Ba4TiFeTa2O12 (I4/mmm)

This crystal was derived from Ba2FeTaO6 (P4/mmm; itself made from BaTiO3 by substitution) by replacing 50% of the Fe by Ti in an ordered pattern.

The geometry is from r2SCAN (VASP, 520 eV cutoff) under symmetry constraints. Values from the machine-learned potential SevenNet-0 follow a separate relaxation.

Computing times, on virtual CPUs of a shared Intel Xeon server
Method | k-points | One run
r2SCAN (VASP) | 6×6×6 | not given
r2SCAN (GPAW) | 6×6×6 | 1.7 h on 8 CPUs
HSE06 (VASP) | 3×3×3 | not given
SevenNet-0 | n/a | under 1 s on 1 CPU
One run is the wall time to compute the 20-atom cell from scratch, at fixed geometry with those k-points, plus any analysis of its bands, orbitals and charges, which differs between methods.

The density of states is a broadened average over interpolated bands, and can be 20% or more from the value at the Fermi level itself. The spins were started parallel, and another order may lie lower.

Property | r2SCAN | SevenNet-0
Formation energy (eV/atom) | −3.173 | n/a
Spin moment per atom (μB) | 0.21 | n/a
Volume per atom (Å³) | 13.46 | 14.09
Bulk modulus (GPa) | n/a | 134
Density of states within 0.4 eV of E_F (states/eV per atom) | 0.16 | n/a

It has no band gap in r2SCAN, and the states at the Fermi level are mainly Fe d.

At 0 K, SevenNet-0 finds it unstable, with imaginary vibration in a supercell of 80 atoms (down to 26i cm⁻¹). Its r2SCAN energy of mixing from Ba2FeTaO6 and Ba2TiTaO6 in the P4/mmm structure is −35 meV/atom.

The crystal is tetragonal (I4/mmm). Its primitive cell in extended XYZ format, in Å:
20
Lattice="0 0 -5.7244 5.7244 0 0 -2.8622 -8.2167 2.8622" pbc="T T T"
O 2.862 -6.112 -2.862
O 0 -6.053 0
O 1.387 0 -4.338
O 4.338 0 -1.387
O 1.387 0 -1.387
O 4.338 0 -4.338
O 2.862 -2.164 -2.862
O 0 -2.105 0
O -1.431 -4.108 -1.431
O 1.431 -4.108 1.431
O -1.431 -4.108 1.431
O 1.431 -4.108 -1.431
Ti 0 0 0
Fe 2.862 0 -2.862
Ba 0 -6.321 -2.862
Ba 2.862 -6.321 0
Ba 0 -1.895 -2.862
Ba 2.862 -1.895 0
Ta 2.862 -4.1 -2.862
Ta 0 -4.116 0